Computed properties of VAgAu (C2/m)

This crystal was modelled from VAu2 (C2/m) by making a 2 + 2 superlattice of Au and Ag (001) planes.

r2SCAN: meta-GGA DFT (VASP), gave the structure
PBEsol: plane-wave DFT (VASP), relaxed for itself
PET-OMAD-S: machine-learned potential, relaxed for itself

Computing times, on virtual CPUs of a shared Intel Xeon server
Method | k-points | One run
r2SCAN (VASP) | 7×7×3 | not given
r2SCAN (GPAW) | 7×7×3 | 7.2 min on 8 CPUs
PBEsol (VASP) | 7×7×3 | not given
MS-B86bl (VASP) | 7×7×3 | not given
LAK (VASP) | 7×7×3 | not given
PET-OMAD-S | n/a | under 1 s on 1 CPU
One run is the wall time to compute the 12-atom cell from scratch, at fixed geometry with those k-points, plus any analysis of its bands, orbitals and charges, which differs between methods.

The density of states is a broadened average over interpolated bands, and can be 20% or more from the value at the Fermi level itself.

The crystal is monoclinic (C2/m). Its primitive cell in extended XYZ format, in Å:
12
Lattice="2.4226 -4.2672 -0.0943 -4.9069 -0.0188 -0.0943 0.8299 1.4317 -9.2811" pbc="T T T"
V 0.542 0.935 -8.515
V -1.126 -1.942 -3.827
V -0.539 -0.93 -5.501
V -2.186 -3.771 -1.096
Ag -1.973 -0.642 -8.158
Ag -2.931 0.628 -5.953
Ag 2.002 -2.231 -5.953
Ag 0.424 -2.031 -8.158
Au 1.266 -3.464 -3.587
Au 0.329 -2.23 -1.242
Au -2.099 -0.822 -1.242
Au -3.635 -0.624 -3.587

Method | Formation energy (eV/atom) | Volume per atom (Å³) | Bulk modulus (GPa) | Density of states within 0.4 eV of E_F (states/eV per atom)
r2SCAN | 0.168 | 16.34 | n/a | 0.57
PBEsol | 0.135 | 15.78 | n/a | 0.69
PET-OMAD-S | 0.143 | 15.62 | 131 | n/a

It has no band gap in r2SCAN, and the states at the Fermi level are mainly V d.

At 0 K, PET-OMAD-S finds no imaginary vibration in a supercell of 48 atoms. In r2SCAN it is unstable against its elements.